Relaxed structures: AgSn4Sb5

Films of AgSn4Sb5 were cut with (001), (100) or (110) faces. Each has the bulk's composition, and bare surfaces. Indices refer to the conventional cell of the ordered crystal (I4/mmm). On the cubic axes of the simpler crystal in which Ag and Sn aren't told apart, (001) is of the type {100}, (100) is of the type {110} and (110) is of the type {100}. The in-plane lattice was held at the bulk's, and all atoms relaxed.

The (001) surface of AgSn4Sb5 (I4/mmm), 15.0 Å film, relaxed in r2SCAN:
10
Lattice="4.2952 0 0 0 4.2952 0 0 0 25.0579" pbc="T T F"
Sb 0 0 6.407
Sn 2.148 2.148 6.724
Sn 0 0 9.439
Sb 2.148 2.148 9.687
Sb 0 0 12.529
Ag 2.148 2.148 12.529
Sb 2.148 2.148 15.371
Sn 0 0 15.619
Sn 2.148 2.148 18.334
Sb 0 0 18.651

The (001) surface of AgSn4Sb5 (I4/mmm), 15.0 Å film, relaxed in PBEsol:
10
Lattice="4.2519 0 0 0 4.2519 0 0 0 25.0579" pbc="T T F"
Sb 0 0 6.446
Sn 2.126 2.126 6.792
Sn 0 0 9.455
Sb 2.126 2.126 9.757
Sb 0 0 12.529
Ag 2.126 2.126 12.529
Sb 2.126 2.126 15.301
Sn 0 0 15.603
Sn 2.126 2.126 18.266
Sb 0 0 18.612

The (100) surface of AgSn4Sb5 (I4/mmm), 8.5 Å film, relaxed in r2SCAN:
40
Lattice="30.1911 0 0 0 4.2952 0 0 0 19.3792" pbc="T T F"
Sb 7.081 2.148 5.247
Sb 23.11 2.148 5.247
Sn 2.834 2.148 6.006
Sn 27.357 2.148 6.006
Sb 12.242 2.148 6.832
Sb 17.949 2.148 6.832
Sb 0 2.148 6.896
Sn 6.353 0 7
Sn 23.838 0 7
Sn 9.338 2.148 7.081
Sn 20.853 2.148 7.081
Ag 15.096 2.148 7.337
Sb 3.58 0 7.852
Sb 26.611 0 7.852
Ag 0 0 8.501
Sn 12.08 0 8.828
Sn 18.111 0 8.828
Sb 8.641 0 8.877
Sb 21.551 0 8.877
Sb 15.096 0 9.209
Sb 0 2.148 10.17
Sb 6.455 2.148 10.502
Sb 23.736 2.148 10.502
Sn 3.015 2.148 10.551
Sn 27.176 2.148 10.551
Ag 15.096 2.148 10.879
Sb 11.516 2.148 11.527
Sb 18.676 2.148 11.527
Ag 0 0 12.042
Sn 5.758 0 12.298
Sn 24.433 0 12.298
Sn 8.743 2.148 12.379
Sn 21.448 2.148 12.379
Sb 2.853 0 12.547
Sb 15.096 0 12.483
Sb 27.338 0 12.547
Sn 12.262 0 13.373
Sn 17.929 0 13.373
Sb 8.014 0 14.132
Sb 22.177 0 14.132

The (100) surface of AgSn4Sb5 (I4/mmm), 8.5 Å film, relaxed in PBEsol (doubtful: this method may have relaxed the cell to another structure than the given one):
40
Lattice="29.9504 0 0 0 4.2519 0 0 0 19.3792" pbc="T T F"
Sb 6.626 2.126 5.75
Sb 23.324 2.126 5.75
Sn 2.929 2.126 6.365
Sn 27.022 2.126 6.365
Sb 12.149 2.126 6.53
Sb 17.802 2.126 6.53
Sb 0 2.126 7.002
Sn 9.222 2.126 7.113
Sn 20.728 2.126 7.113
Ag 14.975 2.126 7.168
Sn 6.187 0 7.691
Sn 23.763 0 7.691
Sb 3.294 0 8.309
Sb 26.657 0 8.309
Sn 11.995 0 8.535
Sn 17.956 0 8.535
Ag 0 0 8.657
Sb 8.955 0 9.049
Sb 14.975 0 8.985
Sb 20.995 0 9.049
Sb 6.02 2.126 10.33
Sb 23.93 2.126 10.33
Sb 0 2.126 10.394
Ag 14.975 2.126 10.723
Sn 2.98 2.126 10.844
Sn 26.97 2.126 10.844
Sb 11.681 2.126 11.071
Sb 18.269 2.126 11.071
Sn 8.788 2.126 11.689
Sn 21.163 2.126 11.689
Ag 0 0 12.212
Sn 5.753 0 12.266
Sn 24.198 0 12.266
Sb 14.975 0 12.377
Sb 2.827 0 12.849
Sb 27.124 0 12.849
Sn 12.046 0 13.014
Sn 17.904 0 13.014
Sb 8.349 0 13.629
Sb 21.602 0 13.629

The (110) surface of AgSn4Sb5 (I4/mmm), 12.0 Å film, relaxed in r2SCAN:
40
Lattice="6.0743 0 0 -3.0371 15.0956 0 0 0 22.0215" pbc="T T F"
Sb 3.037 2.791 5.997
Sb 0 6.087 5.968
Sb 3.037 9.008 5.968
Sb 0 12.305 5.997
Sn 3.037 5.927 6.517
Sn 0 9.169 6.517
Sn 0 3.017 6.556
Sn 3.037 12.079 6.556
Ag 3.037 0 6.656
Sb 0 0 6.944
Sn 3.037 2.963 8.917
Sn 0 6.009 8.925
Sn 3.037 9.086 8.925
Sn 0 12.133 8.917
Sb 0 3.022 9.472
Sb 3.037 5.996 9.458
Sb 0 9.1 9.458
Sb 3.037 12.073 9.472
Sb 3.037 0 9.571
Ag 0 0 9.674
Ag 3.037 0 12.347
Sb 0 0 12.45
Sb 3.037 3.022 12.55
Sb 0 12.073 12.55
Sb 0 5.996 12.563
Sb 3.037 9.1 12.563
Sn 0 2.963 13.105
Sn 3.037 6.009 13.097
Sn 0 9.086 13.097
Sn 3.037 12.133 13.105
Sb 3.037 0 15.077
Ag 0 0 15.365
Sn 3.037 3.017 15.465
Sn 0 5.927 15.504
Sn 3.037 9.169 15.504
Sn 0 12.079 15.465
Sb 0 2.791 16.024
Sb 3.037 12.305 16.024
Sb 3.037 6.087 16.053
Sb 0 9.008 16.053

The (110) surface of AgSn4Sb5 (I4/mmm), 12.0 Å film, relaxed in PBEsol:
40
Lattice="6.0132 0 0 -3.0066 14.9752 0 0 0 22.0215" pbc="T T F"
Sb 0 6.042 6.041
Sb 3.007 8.934 6.041
Sb 3.007 2.744 6.069
Sb 0 12.232 6.069
Sn 3.007 5.867 6.633
Sn 0 9.108 6.633
Ag 3.007 0 6.712
Sn 0 3.027 6.666
Sn 3.007 11.949 6.666
Sb 0 0 6.996
Sn 3.007 2.969 8.987
Sn 0 5.942 8.996
Sn 3.007 9.034 8.996
Sn 0 12.006 8.987
Sb 3.007 0 9.56
Sb 0 2.904 9.596
Sb 3.007 5.957 9.578
Sb 0 9.018 9.578
Sb 3.007 12.071 9.596
Ag 0 0 9.706
Ag 3.007 0 12.316
Sb 3.007 2.904 12.426
Sb 0 5.957 12.443
Sb 3.007 9.018 12.443
Sb 0 12.071 12.426
Sb 0 0 12.462
Sn 0 2.969 13.034
Sn 3.007 5.942 13.026
Sn 0 9.034 13.026
Sn 3.007 12.006 13.034
Sb 3.007 0 15.025
Ag 0 0 15.309
Sn 3.007 3.027 15.356
Sn 0 5.867 15.389
Sn 3.007 9.108 15.389
Sn 0 11.949 15.356
Sb 0 2.744 15.953
Sb 3.007 6.042 15.981
Sb 0 8.934 15.981
Sb 3.007 12.232 15.953
